V12AlSn3 (Fm-3)

This crystal was derived from V3Sn (Pm-3n) by replacing 25% of the Sn by Al in an ordered pattern.

r2SCAN: meta-GGA DFT (our DFT code), gave the structure
HSE06: hybrid DFT (our DFT code), relaxed for itself
PBEsol: plane-wave DFT (our DFT code), relaxed for itself
SevenNet-l3i5: machine-learned potential, relaxed for itself

Computing times, on virtual CPUs of a shared Intel Xeon server
Method | k-points | One run
r2SCAN (our DFT code) | 6×6×6 | 61 s on 1 CPU
r2SCAN (VASP) | 6×6×6 | not given
PBEsol (our DFT code) | 6×6×6 | 39 s on 1 CPU
OFR2 (VASP) | 6×6×6 | not given
r2SCAN (our DFT code, second run) | 6×6×6 | 70 s on 1 CPU
HISS (our DFT code) | 6×6×6 | 81 s on 12 CPUs
HSE06 (our DFT code) | 6×6×6 | 76 s on 12 CPUs
SevenNet-l3i5 | n/a | under 1 s on 1 CPU
One run is the wall time to compute the 16-atom cell from scratch, at fixed geometry with those k-points, plus any analysis of its bands, orbitals and charges, which differs between methods.

HSE06 tends to make a metal's bands too wide and its moments too large, so a GGA is often nearer to measurement. The density of states is a broadened average over interpolated bands, and can be 20% or more from the value at the Fermi level itself.

Cubic, Fm-3 (No. 202), with a = 9.808 Å
V 48h (0, 0.239, 0.121)
Al 4a (0, 0, 0)
Sn 4b (0, 0, 1/2), 8c (1/4, 1/4, 1/4)

Property | r2SCAN | HSE06 | PBEsol | SevenNet-l3i5
Formation energy (eV/atom) | −0.130 | −0.161 | −0.127 | −0.093
Volume per atom (Å³) | 14.74 | 14.54 | 14.43 | 14.98
Bulk modulus (GPa) | n/a | n/a | 172 | 156
Density of states within 0.4 eV of E_F (states/eV per atom) | 1.20 | 0.83 | 1.29 | n/a
Shear modulus (GPa) | n/a | n/a | 28 | 37
Debye temperature from elasticity (K) | n/a | n/a | 273 | 315

It has no band gap in r2SCAN, and the states at the Fermi level are mainly V d. It has none in HISS or HSE06 either.

At 0 K, PBEsol finds no imaginary vibration at the zone centre. Its r2SCAN energy of mixing from V3Sn and V3Al in the Pm-3n structure is −6 meV/atom.